Relaxed structures: YCuSi

One point defect at a time was put into YCuSi: Si vacancy; Cu vacancy; Y vacancy. The perfect cell has 24 atoms. Its lattice was held, and the atoms relaxed.

YCuSi (P4/nmm), relaxed in r2SCAN+SOC:
{"group": "P4/nmm", "origin": 2, "cell": {"a": 4.087, "c": 6.587}, "sites": [["Cu", "2a", 0.25, 0.75, 0], ["Si", "2c", 0.25, 0.25, 0.7819], ["Y", "2c", 0.25, 0.25, 0.3155]]}

A neutral Si vacancy in YCuSi (P4/nmm), 24-atom cell, relaxed in r2SCAN:
{"group": "I4mm", "cell": {"a": 8.171, "c": 13.175}, "sites": [["Cu", "8d", 0, 0.2513, 0.9991], ["Cu", "8d", 0, 0.2523, 0.5025], ["Si", "2a", 0, 0, 0.8908], ["Si", "4b", 0, 0.5, 0.3907], ["Si", "8c", 0.2492, 0.2492, 0.6078], ["Y", "2a", 0, 0, 0.149], ["Y", "2a", 0, 0, 0.66], ["Y", "4b", 0, 0.5, 0.1604], ["Y", "8c", 0.2496, 0.2496, 0.3423]]}

A neutral Si vacancy in YCuSi (P4/nmm), 24-atom cell, relaxed in PBEsol:
{"group": "I4mm", "cell": {"a": 8.083, "c": 13.1}, "sites": [["Cu", "8d", 0, 0.249, 0.5016], ["Cu", "8d", 0, 0.2499, 0.9992], ["Si", "2a", 0, 0, 0.8908], ["Si", "4b", 0, 0.5, 0.3915], ["Si", "8c", 0.2493, 0.2493, 0.6083], ["Y", "2a", 0, 0, 0.1522], ["Y", "2a", 0, 0, 0.6619], ["Y", "4b", 0, 0.5, 0.1609], ["Y", "8c", 0.2491, 0.2491, 0.3407]]}

A neutral Si vacancy in YCuSi (P4/nmm), 24-atom cell, relaxed in r2SCAN+SOC:
{"group": "I4mm", "cell": {"a": 8.174, "c": 13.173}, "sites": [["Cu", "8d", 0, 0.2513, 0.9992], ["Cu", "8d", 0, 0.2522, 0.5024], ["Si", "2a", 0, 0, 0.8908], ["Si", "4b", 0, 0.5, 0.3906], ["Si", "8c", 0.2491, 0.2491, 0.6079], ["Y", "2a", 0, 0, 0.1492], ["Y", "2a", 0, 0, 0.6599], ["Y", "4b", 0, 0.5, 0.1603], ["Y", "8c", 0.2498, 0.2498, 0.3424]]}

A neutral Cu vacancy in YCuSi (P4/nmm), 24-atom cell, relaxed in r2SCAN:
{"group": "I-4m2", "cell": {"a": 8.171, "c": 13.175}, "sites": [["Cu", "2b", 0, 0, 0.5], ["Cu", "4f", 0, 0.5, 0.5023], ["Cu", "8g", 0.2451, 0.2451, 0.5], ["Si", "8i", 0, 0.2491, 0.6114], ["Si", "8i", 0, 0.2553, 0.106], ["Y", "8i", 0, 0.241, 0.8506], ["Y", "8i", 0, 0.2506, 0.3396]]}

A neutral Cu vacancy in YCuSi (P4/nmm), 24-atom cell, relaxed in PBEsol:
{"group": "I-4m2", "cell": {"a": 8.083, "c": 13.1}, "sites": [["Cu", "2b", 0, 0, 0.5], ["Cu", "4f", 0, 0.5, 0.5021], ["Cu", "8g", 0.245, 0.245, 0.5], ["Si", "8i", 0, 0.2491, 0.6117], ["Si", "8i", 0, 0.2542, 0.1051], ["Y", "8i", 0, 0.2419, 0.8485], ["Y", "8i", 0, 0.2507, 0.3379]]}

A neutral Cu vacancy in YCuSi (P4/nmm), 24-atom cell, relaxed in r2SCAN+SOC:
{"group": "I-4m2", "cell": {"a": 8.174, "c": 13.173}, "sites": [["Cu", "2b", 0, 0, 0.5], ["Cu", "4f", 0, 0.5, 0.5024], ["Cu", "8g", 0.2449, 0.2449, 0.5], ["Si", "8i", 0, 0.249, 0.6115], ["Si", "8i", 0, 0.2554, 0.106], ["Y", "8i", 0, 0.2409, 0.8509], ["Y", "8i", 0, 0.2508, 0.3395]]}

A neutral Y vacancy in YCuSi (P4/nmm), 24-atom cell, relaxed in r2SCAN:
{"group": "I4mm", "cell": {"a": 8.171, "c": 13.175}, "sites": [["Cu", "8d", 0, 0.2379, 0.0033], ["Cu", "8d", 0, 0.2539, 0.4997], ["Si", "2a", 0, 0, 0.4036], ["Si", "2a", 0, 0, 0.8865], ["Si", "4b", 0, 0.5, 0.3927], ["Si", "8c", 0.2477, 0.2477, 0.1048], ["Y", "2a", 0, 0, 0.6554], ["Y", "4b", 0, 0.5, 0.1567], ["Y", "8c", 0.2472, 0.2472, 0.3411]]}

A neutral Y vacancy in YCuSi (P4/nmm), 24-atom cell, relaxed in PBEsol:
{"group": "I4mm", "cell": {"a": 8.083, "c": 13.1}, "sites": [["Cu", "8d", 0, 0.2406, 0.0021], ["Cu", "8d", 0, 0.2554, 0.5003], ["Si", "2a", 0, 0, 0.404], ["Si", "2a", 0, 0, 0.8868], ["Si", "4b", 0, 0.5, 0.3922], ["Si", "8c", 0.2468, 0.2468, 0.1054], ["Y", "2a", 0, 0, 0.6576], ["Y", "4b", 0, 0.5, 0.1592], ["Y", "8c", 0.2468, 0.2468, 0.3395]]}

A neutral Y vacancy in YCuSi (P4/nmm), 24-atom cell, relaxed in r2SCAN+SOC:
{"group": "I4mm", "cell": {"a": 8.174, "c": 13.173}, "sites": [["Cu", "8d", 0, 0.2378, 0.0034], ["Cu", "8d", 0, 0.2539, 0.4996], ["Si", "2a", 0, 0, 0.4038], ["Si", "2a", 0, 0, 0.8867], ["Si", "4b", 0, 0.5, 0.3926], ["Si", "8c", 0.2477, 0.2477, 0.1048], ["Y", "2a", 0, 0, 0.6556], ["Y", "4b", 0, 0.5, 0.1567], ["Y", "8c", 0.2472, 0.2472, 0.3411]]}
